Relaxed structures: Sr2PdO3

Films of Sr2PdO3 with (010) faces were cut to different thicknesses. Each has the bulk's composition, and bare surfaces. The in-plane lattice was held at the bulk's, and all atoms relaxed.

The (010) surface of Sr2PdO3 (Immm), 4.0 Å film, relaxed in r2SCAN (VASP):
12
Lattice="12.8252 0 0 0 3.5401 0 0 0 14.9861" pbc="T T F"
O 0 0 6.23
Sr 1.936 1.77 6.577
Sr 10.889 1.77 6.577
O 4.383 1.77 6.783
Pd 6.413 1.77 6.77
O 8.443 1.77 6.783
Pd 0 0 8.216
O 2.03 0 8.203
O 10.795 0 8.203
Sr 4.476 0 8.409
Sr 8.349 0 8.409
O 6.413 1.77 8.756

The (010) surface of Sr2PdO3 (Immm), 4.0 Å film, relaxed in PBEsol (Quantum ESPRESSO):
12
Lattice="12.7016 0 0 0 3.5072 0 0 0 14.9861" pbc="T T F"
O 0 0 6.236
Sr 1.917 1.754 6.588
Sr 10.785 1.754 6.588
O 4.331 1.754 6.787
Pd 6.351 1.754 6.772
O 8.371 1.754 6.787
Pd 0 0 8.214
O 2.02 0 8.199
O 10.681 0 8.199
Sr 4.434 0 8.398
Sr 8.268 0 8.398
O 6.351 1.754 8.75

The (010) surface of Sr2PdO3 (Immm), 6.0 Å film, relaxed in r2SCAN (VASP):
18
Lattice="12.8252 0 0 0 3.5401 0 0 0 16.9721" pbc="T T F"
O 0 0 6.425
Pd 6.413 1.77 6.458
Sr 1.934 1.77 6.632
O 4.366 1.77 6.59
O 8.459 1.77 6.59
Sr 10.891 1.77 6.632
Pd 0 0 8.486
O 2.049 0 8.486
Sr 4.608 0 8.486
Sr 8.217 0 8.486
O 10.776 0 8.486
O 6.413 1.77 8.486
Sr 1.934 1.77 10.34
Sr 10.891 1.77 10.34
O 4.366 1.77 10.382
O 8.459 1.77 10.382
O 0 0 10.547
Pd 6.413 1.77 10.514

The (010) surface of Sr2PdO3 (Immm), 6.0 Å film, relaxed in PBEsol (Quantum ESPRESSO):
18
Lattice="12.7016 0 0 0 3.5072 0 0 0 16.9721" pbc="T T F"
O 0 0 6.434
Pd 6.351 1.754 6.453
O 4.32 1.754 6.594
O 8.381 1.754 6.594
Sr 1.915 1.754 6.65
Sr 10.786 1.754 6.65
Pd 0 0 8.486
O 2.04 0 8.486
Sr 4.575 0 8.486
Sr 8.126 0 8.486
O 10.661 0 8.486
O 6.351 1.754 8.486
Sr 1.915 1.754 10.322
Sr 10.786 1.754 10.322
O 4.32 1.754 10.378
O 8.381 1.754 10.378
O 0 0 10.538
Pd 6.351 1.754 10.519

The (010) surface of Sr2PdO3 (Immm), 7.9 Å film, relaxed in r2SCAN (VASP):
24
Lattice="12.8252 0 0 0 3.5401 0 0 0 18.9582" pbc="T T F"
O 0 0 6.316
Sr 1.944 1.77 6.6
Pd 6.413 1.77 6.594
Sr 10.882 1.77 6.6
O 4.369 1.77 6.677
O 8.456 1.77 6.677
Pd 0 0 8.334
O 2.049 0 8.359
O 10.776 0 8.359
Sr 4.548 0 8.458
Sr 8.277 0 8.458
O 6.413 1.77 8.567
O 0 0 10.391
Sr 1.864 1.77 10.5
Sr 10.961 1.77 10.5
O 4.364 1.77 10.599
Pd 6.413 1.77 10.624
O 8.461 1.77 10.599
O 2.043 0 12.281
O 10.782 0 12.281
Pd 0 0 12.364
Sr 4.469 0 12.358
Sr 8.356 0 12.358
O 6.413 1.77 12.642

The (010) surface of Sr2PdO3 (Immm), 7.9 Å film, relaxed in PBEsol (Quantum ESPRESSO):
24
Lattice="12.7016 0 0 0 3.5072 0 0 0 18.9582" pbc="T T F"
O 0 0 6.328
Sr 1.924 1.754 6.625
Pd 6.351 1.754 6.61
Sr 10.777 1.754 6.625
O 4.318 1.754 6.695
O 8.384 1.754 6.695
Pd 0 0 8.34
O 2.039 0 8.364
O 10.663 0 8.364
Sr 4.504 0 8.464
Sr 8.197 0 8.464
O 6.351 1.754 8.574
O 0 0 10.384
Sr 1.847 1.754 10.494
Sr 10.855 1.754 10.494
O 4.312 1.754 10.595
Pd 6.351 1.754 10.618
O 8.39 1.754 10.595
Pd 0 0 12.348
O 2.033 0 12.263
Sr 4.427 0 12.333
Sr 8.275 0 12.333
O 10.669 0 12.263
O 6.351 1.754 12.63
